Relaxed structures: Hf5Fe4Pd

Films of Hf5Fe4Pd were cut with (110) or (101) faces. Each has the bulk's composition, and bare surfaces. Indices refer to the conventional cell of the ordered crystal (P4/mmm). On the cubic axes of the simpler crystal in which Fe and Pd aren't told apart, (110) is of the type {110} and (101) is of the type {510}. The in-plane lattice was held at the bulk's, and all atoms relaxed.

Hf5Fe4Pd (P4/mmm), relaxed in PBEsol:
{"group": "P4/mmm", "cell": {"a": 3.078, "c": 16.279}, "sites": [["Fe", "2h", 0.5, 0.5, 0.0958], ["Fe", "2h", 0.5, 0.5, 0.2888], ["Hf", "1a", 0, 0, 0], ["Hf", "2g", 0, 0, 0.1918], ["Hf", "2g", 0, 0, 0.385], ["Pd", "1d", 0.5, 0.5, 0.5]]}

The (110) surface of Hf5Fe4Pd (P4/mmm), 8.7 Å film, relaxed in PBEsol:
40
Lattice="16.2795 0 0 0 4.3526 0 0 0 19.5289" pbc="T T F"
Hf 0 2.176 6.474
Hf 3.154 2.176 6.451
Hf 6.235 2.176 6.451
Hf 10.045 2.176 6.451
Hf 13.126 2.176 6.451
Fe 1.565 0 6.686
Fe 4.768 0 6.705
Pd 8.14 0 6.663
Fe 11.512 0 6.705
Fe 14.715 0 6.686
Fe 1.58 2.176 8.643
Fe 4.74 2.176 8.635
Pd 8.14 2.176 8.647
Fe 11.539 2.176 8.635
Fe 14.7 2.176 8.643
Hf 0 0 8.671
Hf 3.131 0 8.665
Hf 6.259 0 8.666
Hf 10.02 0 8.666
Hf 13.149 0 8.665
Fe 1.58 0 10.885
Fe 4.74 0 10.894
Pd 8.14 0 10.881
Fe 11.539 0 10.894
Fe 14.7 0 10.885
Hf 0 2.176 10.858
Hf 3.131 2.176 10.864
Hf 6.259 2.176 10.863
Hf 10.02 2.176 10.863
Hf 13.149 2.176 10.864
Fe 1.565 2.176 12.843
Fe 4.768 2.176 12.824
Fe 11.512 2.176 12.824
Fe 14.715 2.176 12.843
Pd 8.14 2.176 12.866
Hf 0 0 13.055
Hf 3.154 0 13.078
Hf 6.235 0 13.078
Hf 10.045 0 13.078
Hf 13.126 0 13.078

The (101) surface of Hf5Fe4Pd (P4/mmm), 9.1 Å film, spin-polarized, relaxed in PBEsol:
30
Lattice="16.5679 0 0 0 3.0778 0 0 0 21.4929" pbc="T T F"
Hf 9.947 0 6.699
Fe 1.239 1.539 6.804
Hf 12.941 0 7.25
Fe 4.404 1.539 7.403
Hf 16.066 0 7.647
Pd 7.908 1.539 7.77
Hf 2.559 0 8.279
Fe 11.143 1.539 8.311
Hf 5.719 0 8.772
Fe 14.15 1.539 8.893
Fe 0.639 1.539 9.52
Hf 9.261 0 9.661
Hf 12.36 0 10.233
Fe 3.808 1.539 10.16
Hf 15.424 0 10.746
Pd 7.14 1.539 10.746
Hf 1.921 0 11.26
Fe 10.473 1.539 11.333
Hf 5.019 0 11.832
Fe 13.642 1.539 11.973
Fe 0.131 1.539 12.6
Hf 8.562 0 12.721
Hf 11.722 0 13.214
Fe 3.138 1.539 13.182
Pd 6.373 1.539 13.723
Hf 14.783 0 13.846
Fe 9.877 1.539 14.09
Hf 1.34 0 14.243
Fe 13.041 1.539 14.689
Hf 4.333 0 14.794
